Crystal record: Hf2ZrNi4Ge2Si2 (Imm2)

Hf2ZrNi4Ge2Si2 was built from Zr3Ni4Ge2Si2 (Immm) by replacing 66.7% of the Zr by Hf in an ordered pattern.

We optimised the atoms and lattice with plane-wave r2SCAN, keeping the symmetry. For comparison we relaxed it with the hybrid HSE06 and the machine-learned potential PET-OMat-S.

Computing times, on virtual CPUs of a shared AMD EPYC server
Method | k-points | One run
r2SCAN | 8×8×8 | 4.7 min on 1 CPU
r2SCAN+rVV10 | 8×8×8 | 2.5 min on 1 CPU
HSE06 | 8×8×8 | 1.7 min on 16 CPUs
PET-OMat-S | n/a | under 1 s on 1 CPU
One run is the wall time to compute the 11-atom cell from scratch, at fixed geometry with those k-points, plus any analysis of its bands, orbitals and charges, which differs between methods.

The properties listed below are for a state with no moment on Ni. HSE06 tends to make a metal's bands too wide and its moments too large, so a GGA is often nearer to measurement. The density of states is a broadened average over interpolated bands, and can be 20% or more from the value at the Fermi level itself.

data_Hf2ZrNi4Ge2Si2
_symmetry_space_group_name_H-M 'Imm2'
_symmetry_Int_Tables_number 44
_cell_length_a 3.856
_cell_length_b 6.403
_cell_length_c 12.768
_cell_angle_alpha 90
_cell_angle_beta 90
_cell_angle_gamma 90
loop_
_atom_site_label
_atom_site_fract_x
_atom_site_fract_y
_atom_site_fract_z
Si1 0 0 0.7868
Si2 0 0 0.213
Ni1 0 0.3004 0.6804
Ni2 0 0.3021 0.3187
Ge1 0 0.2015 0.5003
Hf1 0 0 0.0004
Hf2 0 0.5 0.1296
Zr1 0.5 0 0.3717

At 0 K, PBEsol in a DFT program finds no imaginary vibration at the zone centre. Its r2SCAN energy of mixing from Zr3Ni4Ge2Si2 and Hf3Ni4Ge2Si2 in the Immm structure is +7 meV/atom.

Property | r2SCAN | HSE06 | PET-OMat-S
Formation energy (eV/atom) | −0.820 | −0.849 | −0.779
Volume per atom (Å³) | 14.33 | 14.32 | 14.58
Bulk modulus (GPa) | 177 | n/a | 160
Density of states within 0.4 eV of E_F (states/eV per atom) | 0.36 | 0.27 | n/a
Shear modulus (GPa) | 110 | n/a | 88

It has no band gap in r2SCAN, and the states at the Fermi level are mainly Ni d and Hf d. It has none in HSE06 either.